Computed properties of Sc6MnZnN2 (R32)

This crystal was modelled from Sc3ZnN (R-3c) by replacing 50% of the Zn by Mn in an ordered pattern.

How was it computed?
The geometry is from PBEsol (VASP, 520 eV cutoff) under symmetry constraints. Single-point runs followed with the hybrid HSE06 (VASP). Values from the machine-learned potential MACE-MPA-0 follow a separate relaxation.

Computing times, on virtual CPUs of a shared Intel Xeon server
Method | k-points | One run
PBEsol (VASP) | 6×6×6 | not given
r2SCAN (Quantum ESPRESSO) | 6×6×6 | 24 min on 16 CPUs
MVS (VASP) | 6×6×6 | not given
HSE06 (VASP) | 6×6×6 | not given
MACE-MPA-0 | n/a | under 1 s on 1 CPU
PBEsol+DMFT (w2dynamics) | 8×8×8 | not given
One run is the wall time to compute the 10-atom cell from scratch, at fixed geometry with those k-points, plus any analysis of its bands, orbitals and charges, which differs between methods. HSE06 (VASP) takes its exact exchange from every second k-point along each axis. DMFT's k-points and times are for primitive cells, which can have fewer atoms, and one run covers its bands and all the iterations of its loop.

The formation energy's elemental references include antiferromagnetic fcc Mn. HSE06 tends to make a metal's bands too wide and its moments too large, so a GGA is often nearer to measurement. The density of states is a broadened average over interpolated bands, and can be 20% or more from the value at the Fermi level itself. The spins were started parallel, and another order may lie lower.

Where are the atoms?
The crystal is trigonal, R32 (No. 155, hexagonal axes), with a = 6.135 Å, c = 15.111 Å. Its sites are N 6c (0, 0, 0.2501); Sc 9d (0, 0.4449, 0), 9e (0, 0.5508, 1/2); Mn 3a (0, 0, 0); Zn 3b (0, 0, 1/2).

What is known of its stability?
At 0 K, MACE-MPA-0 finds a vibration that is very soft or unstable. Its PBEsol energy of mixing from Sc3ZnN and Sc3MnN in the R-3c structure is +13 meV/atom.

What does the calculation predict?
Property | Method and value
Formation energy (eV/atom) | PBEsol gives −0.874, MACE-MPA-0 gives −0.841
Spin moment per atom (μB) | PBEsol gives 0.35, HSE06 gives 0.47
Volume per atom (Å³) | PBEsol gives 16.42, MACE-MPA-0 gives 16.95
Bulk modulus (GPa) | MACE-MPA-0 gives 99
Density of states within 0.4 eV of E_F (states/eV per atom) | PBEsol gives 0.89, HSE06 gives 0.32

It has no band gap in PBEsol, and the states at the Fermi level are mainly Sc d and Mn d. It has none in HSE06 either. Dynamical mean-field theory (PBEsol+DMFT in w2dynamics; U = 6.8 eV and J = 0.76 eV on Mn d; a static U of 6 eV on N p) describes the paramagnet at 600 K. Such results depend on U and J, and some true Mott insulators stay metals. The paramagnet is a bad metal, in which d electrons of Mn scatter too strongly to form quasiparticles, so it has no mass enhancement. It has unscreened d moments of up to 3.3 μB.